Cubic PbSnHfNbO6 from first principles

PbSnHfNbO6 was built from SrSnHfTiO6 (F-43m) by replacing Sr by Pb, then replacing Ti by Nb.

How was it computed?
The geometry is from PBEsol (VASP, 520 eV cutoff) under symmetry constraints. Values from the machine-learned potential MACE-MPA-0 follow a separate relaxation.

Computing times, on virtual CPUs of a shared server
Method | k-points | One run
PBEsol (VASP) | 7×7×7 | 2.1 min on 1 CPU
SCAN (VASP) | 7×7×7 | 5.3 min on 2 CPUs
MACE-MPA-0 | n/a | under 1 s on 1 CPU
One run is the wall time to compute the 10-atom cell from scratch, at fixed geometry with those k-points, plus any analysis of its bands, orbitals and charges, which differs between methods.

A machine-learned potential finds that this structure, once disturbed, distorts and gains at least 25 meV per atom. The density of states is a broadened average over interpolated bands, and can be 20% or more from the value at the Fermi level itself.

What does the calculation predict?
Property | PBEsol | MACE-MPA-0
Formation energy (eV/atom) | −2.300 | −2.323
Volume per atom (Å³) | 13.45 | 14.05
Density of states at E_F (states/eV per atom) | 0.41 | n/a

It has no band gap in PBEsol.

What is known of its stability?
At 0 K, MACE-MPA-0 finds it unstable, with imaginary vibration at the zone centre (down to 132i cm⁻¹).

Where are the atoms?
data_PbSnHfNbO6
_symmetry_space_group_name_H-M 'F-43m'
_symmetry_Int_Tables_number 216
_cell_length_a 8.133
_cell_length_b 8.133
_cell_length_c 8.133
_cell_angle_alpha 90
_cell_angle_beta 90
_cell_angle_gamma 90
loop_
_atom_site_label
_atom_site_fract_x
_atom_site_fract_y
_atom_site_fract_z
O1 0 0 0.2539
Nb1 0 0 0.5
Pb1 0.25 0.25 0.25
Sn1 0.25 0.25 0.75
Hf1 0 0 0